Relaxed structures from a DFT study of interstitial B in ZnO (P63mc)

They can include metastable forms and reference structures, such as a clean host or a free molecule. Learned potentials proposed many of the starting structures, and made any amorphous part.

A periodic cell (BO36Zn36, charge +3), relaxed in HSE06:
73
Lattice="9.7064 0 0 4.8532 8.406 0 0 0 10.4233" pbc="T T T"
Zn 8.059 4.66 0.043
Zn 11.368 4.672 0.031
O 3.299 1.899 1.899
O 6.439 1.879 1.944
O 4.851 4.639 1.926
O 6.48 7.355 1.9
O 12.945 7.387 1.929
O 9.704 7.46 1.936
Zn 1.794 0.811 1.967
O 8.116 4.611 2.015
O 11.309 4.626 2.002
Zn 7.93 0.819 2.275
Zn 4.847 0.899 2.572
O 9.788 1.637 2.566
Zn 3.248 3.74 2.59
Zn 6.454 3.743 2.583
Zn 4.857 6.477 2.575
Zn 8.116 6.5 2.588
Zn 11.3 6.509 2.578
Zn 9.719 3.771 2.677
B 9.792 1.176 3.885
O 4.805 0.966 4.549
O 8.556 0.951 4.472
O 4.865 6.521 4.544
O 1.266 1.014 4.597
O 3.2 3.739 4.559
O 6.485 3.749 4.556
O 8.061 6.615 4.56
O 11.353 6.634 4.552
O 9.701 3.814 4.656
Zn 3.185 1.905 5.155
Zn 6.305 1.978 5.22
Zn 4.835 4.663 5.173
Zn 8.038 4.765 5.198
Zn 11.365 4.782 5.19
Zn 6.435 7.436 5.226
Zn 9.704 7.495 5.189
Zn 12.995 7.455 5.198
Zn 9.697 2.354 5.818
O 3.183 1.837 7.117
O 6.492 1.849 7.127
O 4.852 4.633 7.133
O 9.704 7.459 7.146
O 12.941 7.473 7.147
O 8.091 4.653 7.166
O 11.305 4.667 7.158
O 6.464 7.469 7.18
O 9.704 1.892 7.597
Zn 4.835 0.917 7.742
Zn 3.223 3.729 7.759
Zn 6.466 3.737 7.802
Zn 4.838 6.49 7.761
Zn 8.095 6.531 7.787
Zn 11.319 6.542 7.795
Zn 1.698 0.856 7.902
Zn 7.991 0.857 7.876
Zn 9.703 3.964 7.995
O 4.868 0.909 9.709
O 3.226 3.741 9.728
O 4.843 6.495 9.723
O 6.482 3.726 9.766
O 8.121 6.484 9.755
O 11.314 6.502 9.762
O 8.06 0.89 9.884
Zn 9.698 1.859 9.944
O 9.713 3.751 9.923
O 1.648 0.888 9.956
Zn 3.338 1.917 10.321
Zn 6.476 7.316 10.324
Zn 6.42 1.885 10.367
Zn 4.851 4.641 10.373
Zn 12.942 7.371 10.364
Zn 9.712 7.456 10.373

A periodic cell (BO36Zn36, charge +1), relaxed in HSE06:
73
Lattice="9.7064 0 0 4.8532 8.406 0 0 0 10.4233" pbc="T T T"
Zn 4.871 4.52 0.046
Zn 8.06 4.518 0.048
Zn 9.697 7.398 0.016
Zn 12.947 7.396 0.017
Zn 6.473 7.254 0.321
O 3.21 1.804 1.939
O 6.466 1.802 1.941
O 9.721 1.804 1.943
O 11.318 4.635 1.946
O 4.863 4.564 2.017
O 8.067 4.565 2.019
O 9.711 7.401 1.992
O 12.93 7.4 1.992
O 6.468 7.353 2.277
Zn 1.613 0.902 2.585
Zn 4.859 0.864 2.552
Zn 8.069 0.861 2.553
Zn 3.206 3.693 2.566
Zn 9.724 3.692 2.567
Zn 4.754 6.398 2.639
Zn 8.181 6.399 2.642
Zn 11.32 6.482 2.642
Zn 6.464 3.635 2.66
O 4.885 0.885 4.522
O 8.051 0.885 4.523
O 3.243 3.79 4.535
O 9.693 3.789 4.537
O 6.468 3.703 4.632
O 4.835 6.524 4.634
O 8.104 6.522 4.638
O 11.322 6.528 4.617
O 1.613 0.981 4.679
Zn 6.47 7.465 4.744
Zn 3.365 1.933 5.04
Zn 9.57 1.933 5.041
Zn 6.468 1.828 5.221
Zn 11.322 4.66 5.216
Zn 9.717 7.462 5.243
Zn 12.93 7.461 5.242
Zn 4.865 4.658 5.251
Zn 8.073 4.657 5.253
O 3.389 2.005 7.008
O 9.534 2.009 7.009
Zn 1.607 1.376 7.127
O 6.463 1.848 7.188
O 11.315 4.66 7.192
O 4.896 4.755 7.218
O 8.029 4.757 7.219
O 9.665 7.465 7.216
O 12.973 7.463 7.216
Zn 4.835 0.935 7.809
Zn 8.089 0.934 7.808
Zn 6.463 3.714 7.823
Zn 3.272 3.801 7.832
Zn 9.652 3.804 7.838
Zn 11.318 6.542 7.818
O 6.466 7.881 7.923
Zn 4.809 6.539 7.997
Zn 8.124 6.538 7.998
B 1.613 0.099 9.181
O 1.608 1.455 9.23
O 4.818 0.859 9.783
O 8.115 0.857 9.783
O 6.466 3.614 9.789
O 3.234 3.705 9.793
O 9.696 3.704 9.797
O 11.321 6.517 9.781
O 4.806 6.36 9.937
O 8.137 6.356 9.937
Zn 6.468 1.757 10.389
Zn 3.26 1.86 10.389
Zn 9.675 1.855 10.392
Zn 11.319 4.654 10.386

A periodic cell (BO36Zn36, charge +2, net moment 1 μB), relaxed in HSE06:
73
Lattice="9.7064 0 0 4.8532 8.406 0 0 0 10.4233" pbc="T T T"
Zn 8.06 4.662 0.044
Zn 11.366 4.675 0.032
Zn 1.792 0.821 1.938
O 3.304 1.905 1.895
O 6.438 1.884 1.943
O 4.852 4.645 1.93
O 6.481 7.359 1.898
O 12.945 7.394 1.933
O 9.704 7.466 1.938
O 8.116 4.615 2.013
O 11.31 4.629 2.001
Zn 7.926 0.826 2.293
Zn 4.845 0.904 2.574
O 9.796 1.643 2.563
Zn 3.248 3.743 2.59
Zn 6.455 3.747 2.582
Zn 4.858 6.484 2.577
Zn 8.115 6.504 2.586
Zn 11.298 6.51 2.575
Zn 9.719 3.774 2.675
B 9.799 1.167 3.878
O 8.563 0.938 4.467
O 4.804 0.963 4.549
O 4.865 6.519 4.546
O 11.351 6.631 4.547
O 1.268 1.006 4.594
O 3.199 3.735 4.56
O 6.484 3.745 4.553
O 8.061 6.613 4.557
O 9.7 3.813 4.655
Zn 3.176 1.894 5.151
Zn 6.316 1.967 5.214
Zn 4.836 4.658 5.174
Zn 8.037 4.765 5.199
Zn 11.364 4.78 5.193
Zn 6.438 7.436 5.229
Zn 12.991 7.449 5.2
Zn 9.705 7.492 5.19
Zn 9.681 2.349 5.821
O 3.184 1.837 7.118
O 6.494 1.847 7.127
O 4.853 4.631 7.135
O 9.705 7.458 7.148
O 12.943 7.472 7.149
O 8.092 4.654 7.167
O 11.308 4.667 7.159
O 6.463 7.468 7.183
O 9.705 1.89 7.609
Zn 4.837 0.917 7.739
Zn 3.223 3.726 7.756
Zn 6.469 3.732 7.799
Zn 4.838 6.489 7.76
Zn 8.096 6.531 7.786
Zn 11.32 6.542 7.793
Zn 1.697 0.855 7.905
Zn 7.992 0.854 7.88
Zn 9.704 3.96 7.99
O 4.868 0.908 9.707
O 3.225 3.746 9.726
O 4.838 6.495 9.722
O 6.481 3.73 9.765
O 8.119 6.487 9.753
O 11.313 6.506 9.761
O 8.055 0.888 9.887
O 9.713 3.75 9.92
O 1.651 0.888 9.964
Zn 9.694 1.857 9.952
Zn 3.341 1.922 10.319
Zn 6.473 7.313 10.325
Zn 6.42 1.887 10.37
Zn 4.85 4.644 10.38
Zn 12.941 7.375 10.371
Zn 9.711 7.458 10.378

A periodic cell (BO36Zn36, charge -1), relaxed in HSE06:
73
Lattice="9.7064 0 0 4.8532 8.406 0 0 0 10.4233" pbc="T T T"
B 5.272 8.129 1.578
O 9.923 1.226 1.775
O 13.543 7.595 1.85
O 6.549 1.821 1.946
O 3.316 1.871 1.939
O 4.886 4.584 1.936
O 8.045 4.767 1.945
O 9.627 7.487 1.948
O 11.312 4.672 1.951
Zn 4.918 0.938 2.591
Zn 8.131 0.983 2.645
Zn 3.232 3.73 2.551
Zn 6.52 3.687 2.578
Zn 9.644 3.883 2.621
Zn 11.125 6.476 2.613
Zn 7.941 6.634 2.581
O 6.187 7.63 2.661
Zn 1.825 1.21 2.915
Zn 4.752 6.197 2.916
O 3.221 3.748 4.525
O 11.295 6.553 4.53
O 4.88 0.938 4.561
O 8.107 0.934 4.58
O 6.487 3.724 4.551
O 9.693 3.794 4.562
O 8.069 6.569 4.56
O 1.647 1.061 4.803
O 4.771 6.449 4.805
Zn 6.427 7.508 5.115
Zn 6.491 1.871 5.213
Zn 9.661 1.953 5.229
Zn 8.063 4.719 5.212
Zn 11.338 4.681 5.222
Zn 9.671 7.482 5.221
Zn 12.872 7.493 5.221
Zn 3.346 1.934 5.263
Zn 4.859 4.538 5.264
O 6.447 7.483 7.095
O 3.31 1.913 7.188
O 6.48 1.867 7.173
O 9.665 1.924 7.177
O 4.856 4.58 7.185
O 8.07 4.702 7.183
O 11.329 4.683 7.195
O 9.687 7.477 7.189
O 12.874 7.489 7.167
Zn 1.634 0.969 7.61
Zn 4.825 6.503 7.604
Zn 4.876 0.934 7.827
Zn 8.092 0.933 7.793
Zn 6.489 3.723 7.829
Zn 9.686 3.778 7.819
Zn 11.296 6.546 7.847
Zn 8.03 6.578 7.798
Zn 3.224 3.747 7.876
O 1.69 1.051 9.53
O 4.753 6.393 9.52
O 4.88 0.937 9.794
O 8.107 0.917 9.755
O 3.219 3.734 9.835
O 6.486 3.71 9.795
O 9.673 3.745 9.808
O 7.988 6.6 9.774
O 11.304 6.566 9.838
Zn 9.781 1.831 10.261
Zn 13.023 7.43 10.297
Zn 6.287 7.551 10.262
Zn 3.228 1.84 10.367
Zn 6.511 1.846 10.383
Zn 4.869 4.676 10.364
Zn 8.057 4.728 10.381
Zn 11.308 4.675 10.381
Zn 9.639 7.477 10.378

A periodic cell (BO36Zn36, charge +3), relaxed in DD-RSH-CAM:
73
Lattice="9.7064 0 0 4.8532 8.406 0 0 0 10.4233" pbc="T T T"
Zn 8.066 4.663 0.047
Zn 11.361 4.675 0.033
Zn 1.775 0.825 1.939
O 3.297 1.893 1.895
O 6.443 1.872 1.949
O 4.851 4.634 1.935
O 6.477 7.363 1.894
O 12.944 7.394 1.929
O 9.702 7.462 1.947
O 8.116 4.613 2.021
O 11.306 4.625 2.007
Zn 7.946 0.826 2.288
Zn 4.845 0.904 2.57
O 9.793 1.628 2.584
Zn 3.244 3.735 2.585
Zn 6.458 3.738 2.581
Zn 4.857 6.475 2.563
Zn 8.108 6.507 2.583
Zn 11.303 6.511 2.573
Zn 9.718 3.778 2.691
B 9.8 1.164 3.885
O 8.58 0.945 4.474
O 4.868 6.523 4.538
O 11.353 6.626 4.549
O 1.254 1.014 4.598
O 4.805 0.961 4.552
O 3.203 3.739 4.56
O 6.481 3.751 4.557
O 8.062 6.609 4.559
O 9.701 3.808 4.667
Zn 3.198 1.911 5.166
Zn 6.293 1.984 5.226
Zn 4.837 4.666 5.172
Zn 8.042 4.761 5.199
Zn 11.36 4.775 5.194
Zn 6.436 7.428 5.228
Zn 12.995 7.438 5.197
Zn 9.704 7.488 5.191
Zn 9.688 2.319 5.807
O 3.186 1.843 7.126
O 6.487 1.852 7.13
O 4.851 4.637 7.135
O 12.945 7.475 7.147
O 8.086 4.654 7.168
O 11.312 4.668 7.161
O 6.46 7.472 7.184
O 9.703 7.462 7.152
O 9.702 1.896 7.609
Zn 4.837 0.914 7.746
Zn 3.227 3.736 7.767
Zn 6.466 3.74 7.805
Zn 4.839 6.493 7.766
Zn 8.095 6.531 7.782
Zn 11.32 6.543 7.787
Zn 1.699 0.859 7.896
Zn 7.987 0.856 7.87
Zn 9.704 3.963 7.973
O 4.867 0.909 9.712
O 3.226 3.745 9.737
O 4.842 6.495 9.726
O 6.485 3.727 9.772
O 8.119 6.488 9.75
O 11.316 6.505 9.757
O 8.057 0.892 9.873
Zn 9.693 1.866 9.9
O 9.713 3.758 9.899
O 1.646 0.893 9.956
Zn 3.336 1.917 10.322
Zn 6.477 7.319 10.324
Zn 6.421 1.882 10.373
Zn 4.853 4.643 10.378
Zn 12.94 7.377 10.365
Zn 9.713 7.453 10.379

A periodic cell (BO36Zn36, charge +1), relaxed in DD-RSH-CAM:
73
Lattice="9.7064 0 0 4.8532 8.406 0 0 0 10.4233" pbc="T T T"
Zn 4.859 4.515 0.042
Zn 8.075 4.514 0.045
Zn 9.706 7.405 0.02
Zn 12.938 7.404 0.019
Zn 6.472 7.197 0.328
O 3.21 1.808 1.945
O 6.465 1.808 1.942
O 9.72 1.808 1.947
O 4.863 4.573 2.014
O 8.065 4.574 2.016
O 11.318 4.638 1.951
O 9.714 7.41 1.995
O 12.923 7.41 1.994
O 6.466 7.355 2.294
Zn 1.612 0.911 2.582
Zn 4.862 0.872 2.554
Zn 8.067 0.871 2.555
Zn 3.209 3.698 2.564
Zn 9.72 3.698 2.564
Zn 4.746 6.407 2.635
Zn 8.185 6.406 2.637
Zn 11.319 6.485 2.637
Zn 6.464 3.643 2.654
O 4.885 0.888 4.524
O 8.051 0.888 4.525
O 3.241 3.781 4.532
O 9.694 3.782 4.533
O 6.468 3.712 4.629
O 4.827 6.517 4.623
O 8.11 6.516 4.625
O 11.322 6.526 4.614
O 1.614 0.974 4.68
Zn 6.468 7.457 4.706
Zn 3.357 1.926 5.054
Zn 9.579 1.927 5.053
Zn 6.468 1.835 5.216
Zn 11.322 4.659 5.214
Zn 9.715 7.461 5.242
Zn 12.929 7.461 5.241
Zn 4.858 4.657 5.253
Zn 8.079 4.657 5.254
O 3.383 1.997 7.014
O 9.543 1.999 7.014
Zn 1.609 1.347 7.141
O 6.464 1.856 7.187
O 11.317 4.662 7.194
O 4.891 4.753 7.223
O 8.036 4.755 7.225
O 9.665 7.466 7.218
O 12.972 7.466 7.219
Zn 4.842 0.938 7.8
Zn 8.085 0.937 7.801
Zn 6.464 3.721 7.82
Zn 3.267 3.793 7.824
Zn 9.659 3.794 7.827
Zn 11.318 6.543 7.812
Zn 4.801 6.537 7.999
Zn 8.13 6.538 8.001
O 6.465 7.878 7.952
B 1.612 0.101 9.197
O 1.61 1.446 9.232
O 4.822 0.867 9.78
O 8.112 0.866 9.78
O 6.467 3.629 9.79
O 3.231 3.701 9.787
O 9.701 3.7 9.79
O 11.321 6.514 9.778
O 4.793 6.356 9.939
O 8.148 6.354 9.94
Zn 6.468 1.77 10.388
Zn 3.263 1.86 10.39
Zn 9.672 1.859 10.392
Zn 11.319 4.65 10.389

A periodic cell (BO36Zn36, charge -1), relaxed in DD-RSH-CAM:
73
Lattice="9.7064 0 0 4.8532 8.406 0 0 0 10.4233" pbc="T T T"
B 5.261 8.137 1.569
O 9.917 1.22 1.777
O 13.549 7.596 1.849
O 3.309 1.878 1.948
O 4.88 4.584 1.947
O 6.546 1.821 1.952
O 11.31 4.682 1.961
O 8.039 4.768 1.952
O 9.622 7.49 1.955
Zn 4.91 0.944 2.589
Zn 8.126 0.97 2.642
Zn 3.23 3.732 2.556
Zn 6.513 3.688 2.579
Zn 9.643 3.901 2.629
Zn 11.118 6.481 2.621
Zn 7.944 6.63 2.588
O 6.177 7.637 2.641
Zn 1.816 1.191 2.9
Zn 4.764 6.213 2.905
O 3.222 3.751 4.531
O 11.293 6.554 4.537
O 4.875 0.939 4.561
O 8.107 0.934 4.58
O 6.484 3.725 4.554
O 9.691 3.798 4.57
O 8.066 6.572 4.562
O 1.647 1.056 4.795
O 4.769 6.452 4.797
Zn 6.423 7.506 5.122
Zn 6.488 1.871 5.211
Zn 9.662 1.952 5.235
Zn 8.059 4.717 5.218
Zn 11.337 4.682 5.227
Zn 9.672 7.487 5.224
Zn 12.873 7.492 5.231
Zn 3.338 1.934 5.261
Zn 4.857 4.548 5.262
O 6.45 7.483 7.106
O 3.308 1.912 7.186
O 6.476 1.867 7.172
O 9.666 1.921 7.18
O 4.852 4.579 7.184
O 8.071 4.693 7.188
O 11.327 4.684 7.203
O 9.69 7.481 7.192
O 12.877 7.487 7.173
Zn 1.637 0.973 7.61
Zn 4.825 6.496 7.6
Zn 4.873 0.937 7.825
Zn 8.086 0.936 7.785
Zn 6.483 3.722 7.826
Zn 9.688 3.773 7.823
Zn 11.296 6.547 7.847
Zn 8.041 6.569 7.787
Zn 3.224 3.744 7.872
O 1.699 1.052 9.528
O 4.762 6.385 9.514
O 8.103 0.919 9.744
O 4.882 0.936 9.794
O 3.22 3.735 9.834
O 6.486 3.71 9.794
O 9.681 3.737 9.813
O 8.007 6.59 9.762
O 11.315 6.569 9.839
Zn 6.297 7.547 10.219
Zn 9.782 1.814 10.255
Zn 13.041 7.436 10.286
Zn 3.235 1.845 10.369
Zn 6.512 1.847 10.387
Zn 4.869 4.668 10.369
Zn 8.062 4.721 10.384
Zn 11.309 4.678 10.388
Zn 9.648 7.477 10.381

A periodic cell (BO36Zn36, charge +2, net moment 1 μB), relaxed in DD-RSH-CAM:
73
Lattice="9.7064 0 0 4.8532 8.406 0 0 0 10.4233" pbc="T T T"
Zn 8.065 4.662 0.049
Zn 11.358 4.674 0.035
Zn 1.774 0.829 1.912
O 3.302 1.899 1.892
O 6.442 1.876 1.948
O 4.852 4.636 1.934
O 6.478 7.361 1.892
O 12.947 7.394 1.929
O 9.704 7.462 1.945
O 8.117 4.618 2.02
O 11.308 4.628 2.007
Zn 7.943 0.828 2.298
Zn 4.844 0.907 2.57
O 9.799 1.631 2.581
Zn 3.246 3.737 2.587
Zn 6.459 3.74 2.581
Zn 4.859 6.475 2.565
Zn 8.109 6.511 2.585
Zn 11.304 6.513 2.574
Zn 9.719 3.78 2.691
B 9.809 1.159 3.875
O 8.587 0.937 4.459
O 4.867 6.521 4.54
O 11.351 6.623 4.549
O 1.257 1.011 4.591
O 4.801 0.958 4.551
O 3.2 3.738 4.562
O 6.479 3.748 4.556
O 8.061 6.607 4.56
O 9.697 3.805 4.667
Zn 3.19 1.905 5.163
Zn 6.298 1.974 5.222
Zn 4.835 4.662 5.174
Zn 8.039 4.758 5.199
Zn 11.355 4.77 5.195
Zn 6.437 7.432 5.226
Zn 12.993 7.436 5.197
Zn 9.703 7.487 5.191
Zn 9.671 2.308 5.807
O 3.187 1.844 7.127
O 6.488 1.855 7.132
O 4.853 4.64 7.137
O 12.949 7.477 7.147
O 8.088 4.658 7.169
O 11.317 4.674 7.163
O 6.462 7.476 7.184
O 9.707 7.464 7.153
O 9.705 1.898 7.621
Zn 4.839 0.918 7.745
Zn 3.229 3.735 7.765
Zn 6.468 3.74 7.804
Zn 4.841 6.495 7.766
Zn 8.097 6.535 7.78
Zn 11.324 6.547 7.788
Zn 1.701 0.863 7.901
Zn 7.987 0.859 7.872
Zn 9.709 3.963 7.97
O 4.868 0.908 9.713
O 3.224 3.747 9.737
O 4.837 6.493 9.727
O 8.118 6.487 9.749
O 6.483 3.727 9.773
O 11.311 6.504 9.759
O 8.054 0.888 9.874
Zn 9.69 1.864 9.908
O 9.711 3.76 9.901
O 1.646 0.891 9.971
Zn 3.341 1.919 10.32
Zn 6.474 7.314 10.323
Zn 6.421 1.881 10.375
Zn 4.851 4.642 10.38
Zn 12.936 7.377 10.368
Zn 9.71 7.455 10.381
